Sr2IrAuC (P4/mmm)

The starting structure is a calculated one from the Alexandria database (agm001611086).

Structure relaxed by r2SCAN in our DFT code. Relaxed separately: PBEsol (our DFT code).

Computing times, on virtual CPUs of a shared AMD EPYC server
Method | k-points | One run
r2SCAN (our DFT code) | 7×7×10 | 39 s on 1 CPU
PBEsol (our DFT code) | 7×7×10 | 19 s on 1 CPU
MS0 (VASP) | 7×7×10 | not given
r2SCAN+SOC (our DFT code) | 7×7×10 | 65 s on 1 CPU
HSE06 (our DFT code) | 6×6×8 | 76 s on 4 CPUs
One run is the wall time to compute the 5-atom cell from scratch, at fixed geometry with those k-points, plus any analysis of its bands, orbitals and charges, which differs between methods.

The formation energy's elemental references include diamond-cubic C. The plasma energy is the unscreened one, from the bands' slopes on the Fermi surface, which was sampled on a fine grid of its own, and not on the k-mesh. It is not the plasmon's energy, which is shifted by transitions between bands. Among metals that have been measured, Drude fits to optical data mostly come within 10% of such values for simple and noble metals. They are up to about 40% lower for transition metals and their compounds, and lower still for strongly correlated ones. The mean over directions is a root mean square, and can be far from the value in any one direction: here the values in the basal plane and along c differ by a factor of up to 3.1. Spin-orbit coupling can matter with Au and Ir: in tests on metals with 5d elements, it lowered the plasma energy by 5% typically and 17% at most. The product ρλ of resistivity and mean free path follows from the Fermi surface alone, which was sampled on a fine grid of its own, and not on the k-mesh. It assumes one mean free path λ for all electrons, and gives neither ρ nor λ by itself. The smaller it is, the less resistivity a thin film's or wire's surfaces add. As a guide to real films it is rough: among metals that have been measured, fits to resistivity against thickness match it for some, and are larger for most, at times tenfold. The mean over directions is a harmonic one, and can be far from the value in any one direction: here the values in the basal plane and along c differ by a factor of up to 7.9. Spin-orbit coupling can matter with Au and Ir: in tests on W and Pt, it raised ρλ by 10 to 25%.

Property | Method and value
Formation energy (eV/atom) | r2SCAN gives −0.493, PBEsol gives −0.332
Volume per atom (Å³) | r2SCAN gives 23.12, PBEsol gives 22.36
Drude plasma energy (mean over directions), in eV | r2SCAN gives 4.40, PBEsol gives 4.48
Resistivity times mean free path, ρλ (mean over directions), in 10⁻¹⁶ Ω m² | r2SCAN gives 19.7, PBEsol gives 18.1

It has no band gap in r2SCAN. It has none in HSE06 either.

At 0 K, PBEsol finds no imaginary vibration in a supercell of 80 atoms.

{"space_group": "P4/mmm (No. 123)", "abc_angstrom": [5.49, 5.49, 3.835], "angles": [90, 90, 90], "sites": [["C", "1b", 0, 0, 0.5], ["Sr", "2e", 0, 0.5, 0.5], ["Ir", "1a", 0, 0, 0], ["Au", "1c", 0.5, 0.5, 0]]}